Crystal record: RuMnSe4 (Cmmm)

This crystal was modelled from RuMnO4 (Cmmm; itself made from RuO2 by substitution) by replacing O by Se.

We optimised the atoms and lattice with plane-wave PBE in VASP, keeping the symmetry. We then ran r2SCAN (VASP) on the result.

Computing times, on virtual CPUs of a shared server
Method | k-points | One run
PBE (VASP) | 7×7×11 | 2.9 min on 4 CPUs
r2SCAN (VASP) | 7×7×11 | 5.1 min on 6 CPUs
One run is the wall time to compute the 6-atom cell from scratch, at fixed geometry with those k-points, plus any analysis of its bands, orbitals and charges, which differs between methods.

A machine-learned potential finds that this structure, once disturbed, distorts and gains at least 198 meV per atom. The density of states is a broadened average over interpolated bands, and can be 20% or more from the value at the Fermi level itself. The formation energy's elemental references include antiferromagnetic fcc Mn. Bulk RuMnSe4 was computed with parallel spins. At its relaxed geometry under PBE, one antiparallel start ends within 15 meV per magnetic atom, so the true order is left open.

The crystal is orthorhombic (Cmmm). Its primitive cell in extended XYZ format, in Å:
6
Lattice="4.0568 -4.0514 0 4.0568 4.0514 0 0 0 3.7865" pbc="T T T"
Se 6.543 0 1.893
Se 1.571 0 1.893
Se 4.057 1.584 0
Se 4.057 -1.584 0
Mn 0 0 0
Ru 4.057 0 1.893

Method | Formation energy (eV/atom) | Spin moment per atom (μB) | Volume per atom (Å³) | Density of states at E_F (states/eV per atom)
PBE | −0.194 | 0.47 | 20.74 | 0.80
r2SCAN | n/a | 0.49 | n/a | 0.70

It has no band gap in PBE, and the states at the Fermi level are mainly Se p, Ru d and Mn d.